Relaxed structures: Al2Cu

Films of Al2Cu with (101) faces were cut to different thicknesses. Each has the bulk's composition, and bare surfaces. The in-plane lattice was held at the bulk's, and all atoms relaxed.

Al2Cu (I4/mcm), relaxed in PBEsol (VASP):
{"group": "I4/mcm", "cell": {"a": 6.023, "c": 4.79}, "sites": [["Al", "8h", 0.1586, 0.3414, 0.5], ["Cu", "4a", 0, 0, 0.25]]}

The (101) surface of Al2Cu (I4/mcm), 3.7 Å film, relaxed in PBEsol (VASP):
6
Lattice="4.8859 0 0 -1.1739 4.7428 0 0 0 15.5596" pbc="T T F"
Al 1.302 1.097 6.616
Cu 0.519 3.432 6.804
Al 2.99 3.984 7.177
Al 4.244 1.826 8.383
Cu 1.828 2.379 8.755
Al 1.046 4.713 8.943

The (101) surface of Al2Cu (I4/mcm), 5.6 Å film, relaxed in PBEsol (VASP):
9
Lattice="4.8859 0 0 -1.1739 4.7428 0 0 0 17.4339" pbc="T T F"
Al 1.512 1.151 6.614
Cu 0.55 3.495 6.824
Al 2.982 4.126 7.189
Al 4.196 1.867 8.303
Cu 1.797 2.492 8.717
Al 0.614 4.671 9.131
Al 3.098 4.035 10.245
Cu 3.07 1.522 10.61
Al 0.563 1.893 10.82

The (101) surface of Al2Cu (I4/mcm), 7.5 Å film, relaxed in PBEsol (VASP):
12
Lattice="4.8859 0 0 -1.1739 4.7428 0 0 0 19.3082" pbc="T T F"
Al 1.404 1.107 6.57
Cu 0.487 3.446 6.833
Al 2.938 4.085 7.205
Al 4.159 1.8 8.364
Cu 1.721 2.452 8.716
Al 0.508 4.658 9.098
Al 3.014 4.058 10.211
Cu 2.974 1.52 10.592
Al 0.537 2.173 10.944
Al 0.584 4.631 12.103
Cu 4.209 0.527 12.475
Al 3.292 2.865 12.738

The (101) surface of Al2Cu (I4/mcm), 9.4 Å film, relaxed in PBEsol (VASP):
15
Lattice="4.8859 0 0 -1.1739 4.7428 0 0 0 21.1825" pbc="T T F"
Al 1.363 1.184 6.558
Cu 0.499 3.513 6.85
Al 2.939 4.134 7.208
Al 4.158 1.855 8.351
Cu 1.738 2.511 8.729
Al 0.516 4.718 9.083
Al 3.035 4.098 10.251
Cu 2.972 1.574 10.591
Al 0.52 2.242 10.931
Al 0.554 4.689 12.099
Cu 4.177 0.602 12.453
Al 2.959 2.794 12.831
Al 0.579 2.158 13.974
Cu -0.612 4.383 14.332
Al 1.805 4.662 14.625
